Relaxed structures: NbW3SSe7

One point defect at a time was put into NbW3SSe7: Se vacancy (site 6 of 7); W-on-Se antisite (site 7 of 7). The perfect cell has 36 atoms. Its lattice was held, and the atoms relaxed.

NbW3SSe7 (P3m1), relaxed in rev-vdW-DF2 (Quantum ESPRESSO):
{"group": "P3m1", "cell": {"a": 3.32, "c": 25.883}, "sites": [["Nb", "1a", 0, 0, 0.6242], ["S", "1b", "1/3", "2/3", 0.1879], ["Se", "1a", 0, 0, 0.3072], ["Se", "1a", 0, 0, 0.4368], ["Se", "1a", 0, 0, 0.8118], ["Se", "1a", 0, 0, 0.9414], ["Se", "1b", "1/3", "2/3", 0.0642], ["Se", "1b", "1/3", "2/3", 0.5574], ["Se", "1b", "1/3", "2/3", 0.6911], ["W", "1a", 0, 0, 0.1294], ["W", "1b", "1/3", "2/3", 0.372], ["W", "1b", "1/3", "2/3", 0.8766]]}

A neutral Se vacancy (site 6 of 7) in NbW3SSe7 (P3m1), 36-atom cell, relaxed in rev-vdW-DF2 (Quantum ESPRESSO):
{"group": "P31m", "cell": {"a": 5.75, "c": 25.883}, "sites": [["Nb", "1a", 0, 0, 0.376], ["Nb", "2b", "1/3", "2/3", 0.3762], ["S", "3c", 0, 0.6668, 0.8113], ["Se", "1a", 0, 0, 0.0585], ["Se", "1a", 0, 0, 0.1882], ["Se", "1a", 0, 0, 0.5623], ["Se", "2b", "1/3", "2/3", 0.0585], ["Se", "2b", "1/3", "2/3", 0.1882], ["Se", "2b", "1/3", "2/3", 0.5649], ["Se", "2b", "1/3", "2/3", 0.6926], ["Se", "3c", 0, 0.6666, 0.3092], ["Se", "3c", 0, 0.6667, 0.935], ["Se", "3c", 0, 0.6668, 0.4429], ["W", "1a", 0, 0, 0.8698], ["W", "2b", "1/3", "2/3", 0.8698], ["W", "3c", 0, 0.6667, 0.1233], ["W", "3c", 0, 0.6799, 0.6285]]}

A neutral W-on-Se antisite (site 7 of 7) in NbW3SSe7 (P3m1), 36-atom cell, relaxed in rev-vdW-DF2 (Quantum ESPRESSO):
{"group": "P31m", "cell": {"a": 5.75, "c": 25.883}, "sites": [["Nb", "1a", 0, 0, 0.3828], ["Nb", "2b", "1/3", "2/3", 0.3845], ["S", "3c", 0, 0.6665, 0.8094], ["Se", "1a", 0, 0, 0.0637], ["Se", "1a", 0, 0, 0.1935], ["Se", "1a", 0, 0, 0.6866], ["Se", "2b", "1/3", "2/3", 0.0637], ["Se", "2b", "1/3", "2/3", 0.1935], ["Se", "2b", "1/3", "2/3", 0.5544], ["Se", "2b", "1/3", "2/3", 0.6814], ["Se", "3c", 0, 0.6645, 0.3174], ["Se", "3c", 0, 0.6667, 0.9334], ["Se", "3c", 0, 0.6719, 0.4514], ["W", "1a", 0, 0, 0.5439], ["W", "1a", 0, 0, 0.868], ["W", "2b", "1/3", "2/3", 0.868], ["W", "3c", 0, 0.6667, 0.1286], ["W", "3c", 0, 0.6895, 0.6167]]}
